Relaxed structures: KCl

In KCl, every K atom was replaced by Cs or Tl. Each began in the structure of KCl, and the atoms and the lattice relaxed within its symmetry.

TlCl (Fm-3m), held on the lattice of KCl, relaxed in PBEsol (GPAW):
{"group": "Fm-3m", "cell": {"a": 6.23}, "sites": [["Cl", "4b", 0, 0, 0.5], ["Tl", "4a", 0, 0, 0]]}
